Relaxed structures: YRh4Ge2

In YRh4Ge2, one Rh atom in 16 was replaced by Cu, Ru or Pt. All runs used one cell of 28 atoms, in which the atoms and the lattice relaxed.

YRh4Ge2 (P42/mnm), relaxed in PBEsol:
{"group": "P4_2/mnm", "cell": {"a": 7.596, "c": 3.845}, "sites": [["Ge", "4f", 0.2262, 0.7738, 0.5], ["Rh", "8i", 0.0775, 0.339, 0.5], ["Y", "2a", 0, 0, 0]]}

Cu substituting for Rh in YRh4Ge2 (P42/mnm), 1 in 16, relaxed in r2SCAN:
28
Lattice="0 0 7.6735 7.6512 -0.023 3.8367 -0.023 7.6622 3.8367" pbc="T T T"
Rh 2.579 0.569 1.922
Rh 0.608 2.588 1.891
Y 0 0.028 3.837
Y 7.634 -0.019 3.837
Rh 4.395 1.213 3.837
Ge 2.088 2.091 3.837
Rh 1.264 4.4 3.837
Y 3.826 3.817 5.738
Ge 1.707 5.93 5.738
Rh 2.579 0.569 5.751
Ge 5.922 1.73 5.755
Rh 0.608 2.588 5.782
Rh 4.407 1.259 7.673
Ge 2.091 2.075 7.673
Rh 6.414 3.23 7.673
Cu 1.18 4.412 7.673
Ge 5.535 5.532 7.673
Rh 3.156 6.303 7.673
Ge 5.922 1.73 9.592
Y 3.826 3.817 9.609
Rh 7.071 5.079 9.598
Ge 1.707 5.93 9.609
Rh 5.055 7.057 9.578
Rh 6.329 3.239 11.51
Ge 5.552 5.562 11.51
Rh 3.239 6.423 11.51
Rh 7.071 5.079 13.423
Rh 5.055 7.057 13.442

Cu substituting for Rh in YRh4Ge2 (P42/mnm), 1 in 16, relaxed in PBEsol:
28
Lattice="0 0 7.676 7.5885 -0.0223 3.838 -0.0224 7.5899 3.838" pbc="T T T"
Rh 2.573 0.577 1.919
Rh 0.614 2.576 1.897
Y 7.577 -0.018 3.838
Rh 4.374 1.184 3.838
Ge 2.08 2.075 3.838
Rh 1.236 4.371 3.838
Y 3.797 3.781 5.739
Ge 1.685 5.877 5.744
Rh 2.573 0.577 5.757
Ge 5.879 1.706 5.757
Rh 0.614 2.576 5.779
Y 7.587 0.009 7.676
Rh 4.38 1.23 7.676
Ge 2.078 2.073 7.676
Rh 6.372 3.185 7.676
Cu 1.163 4.39 7.676
Ge 5.481 5.476 7.676
Rh 3.122 6.273 7.676
Ge 5.879 1.706 9.595
Y 3.797 3.781 9.613
Rh 6.998 5.015 9.595
Ge 1.685 5.877 9.608
Rh 4.996 6.978 9.585
Rh 6.302 3.193 11.514
Ge 5.505 5.502 11.514
Rh 3.2 6.372 11.514
Rh 6.998 5.015 13.434
Rh 4.996 6.978 13.443

Ru substituting for Rh in YRh4Ge2 (P42/mnm), 1 in 16, relaxed in r2SCAN:
28
Lattice="0 0 7.7115 7.6602 0.0039 3.8557 0.0039 7.6428 3.8557" pbc="T T T"
Rh 2.581 0.589 1.925
Rh 0.578 2.596 1.926
Rh 4.409 1.238 3.856
Ge 2.093 2.085 3.856
Rh 1.254 4.405 3.856
Rh 2.581 0.589 5.786
Ge 5.92 1.733 5.781
Rh 0.578 2.596 5.786
Y 3.831 3.826 5.786
Ge 1.749 5.909 5.788
Y 0.017 0.004 7.711
Rh 4.433 1.242 7.711
Ge 2.119 2.108 7.711
Rh 6.445 3.253 7.711
Ru 1.166 4.385 7.711
Ge 5.562 5.567 7.711
Rh 3.244 6.391 7.711
Y 0.008 7.625 7.711
Ge 5.92 1.733 9.642
Y 3.831 3.826 9.637
Rh 7.092 5.058 9.641
Ge 1.749 5.909 9.635
Rh 5.078 7.056 9.634
Rh 6.415 3.247 11.567
Ge 5.567 5.562 11.567
Rh 3.25 6.405 11.567
Rh 7.092 5.058 13.493
Rh 5.078 7.056 13.5

Ru substituting for Rh in YRh4Ge2 (P42/mnm), 1 in 16, relaxed in PBEsol:
28
Lattice="0 0 7.704 7.5974 0.0034 3.852 0.0034 7.5838 3.852" pbc="T T T"
Rh 2.575 0.596 1.925
Rh 0.586 2.587 1.921
Rh 4.385 1.214 3.852
Ge 2.08 2.077 3.852
Rh 1.23 4.385 3.852
Rh 2.575 0.596 5.779
Ge 5.877 1.715 5.775
Rh 0.586 2.587 5.783
Y 3.799 3.796 5.781
Ge 1.727 5.869 5.781
Y 0.014 0.006 7.704
Rh 4.409 1.215 7.704
Ge 2.109 2.095 7.704
Rh 6.4 3.212 7.704
Ru 1.154 4.365 7.704
Ge 5.514 5.515 7.704
Rh 3.205 6.354 7.704
Y 0.007 7.567 7.704
Ge 5.877 1.715 9.633
Y 3.799 3.796 9.627
Rh 7.019 5.008 9.633
Ge 1.727 5.869 9.627
Rh 5.021 6.988 9.624
Rh 6.374 3.209 11.556
Ge 5.515 5.513 11.556
Rh 3.209 6.371 11.556
Rh 7.019 5.008 13.479
Rh 5.021 6.988 13.488

Pt substituting for Rh in YRh4Ge2 (P42/mnm), 1 in 16, relaxed in r2SCAN:
28
Lattice="0 0 7.6831 7.6634 -0.0001 3.8416 -0.0001 7.6945 3.8416" pbc="T T T"
Rh 2.586 0.581 1.931
Rh 0.581 2.573 1.922
Rh 4.412 1.252 3.842
Ge 2.086 2.104 3.842
Rh 1.264 4.427 3.842
Ge 1.738 5.971 5.735
Rh 2.586 0.581 5.752
Ge 5.922 1.755 5.765
Rh 0.581 2.573 5.761
Y 3.826 3.844 5.757
Y 7.66 0.011 7.683
Rh 4.413 1.259 7.683
Ge 2.08 2.038 7.683
Rh 6.4 3.266 7.683
Pt 1.313 4.419 7.683
Ge 5.572 5.58 7.683
Rh 3.254 6.437 7.683
Y 7.622 7.692 7.683
Ge 5.922 1.755 9.602
Y 3.826 3.844 9.609
Rh 7.084 5.12 9.603
Ge 1.738 5.971 9.631
Rh 5.091 7.118 9.6
Rh 6.381 3.27 11.525
Ge 5.572 5.597 11.525
Rh 3.263 6.445 11.525
Rh 7.084 5.12 13.447
Rh 5.091 7.118 13.45

Pt substituting for Rh in YRh4Ge2 (P42/mnm), 1 in 16, relaxed in PBEsol:
28
Lattice="0 0 7.686 7.5972 -0.0001 3.843 -0.0002 7.628 3.843" pbc="T T T"
Rh 2.58 0.591 1.931
Rh 0.59 2.567 1.925
Rh 4.39 1.225 3.843
Ge 2.078 2.092 3.843
Rh 1.238 4.401 3.843
Ge 1.715 5.928 5.737
Rh 2.58 0.591 5.755
Ge 5.877 1.733 5.767
Rh 0.59 2.567 5.761
Y 3.793 3.812 5.76
Y 7.594 0.012 7.686
Rh 4.389 1.233 7.686
Ge 2.067 2.029 7.686
Rh 6.361 3.224 7.686
Pt 1.277 4.397 7.686
Ge 5.514 5.526 7.686
Rh 3.21 6.397 7.686
Y 7.558 7.625 7.686
Ge 5.877 1.733 9.605
Y 3.793 3.812 9.612
Rh 7.009 5.058 9.604
Ge 1.715 5.928 9.635
Rh 5.032 7.042 9.604
Rh 6.345 3.225 11.529
Ge 5.519 5.541 11.529
Rh 3.222 6.405 11.529
Rh 7.009 5.058 13.454
Rh 5.032 7.042 13.454
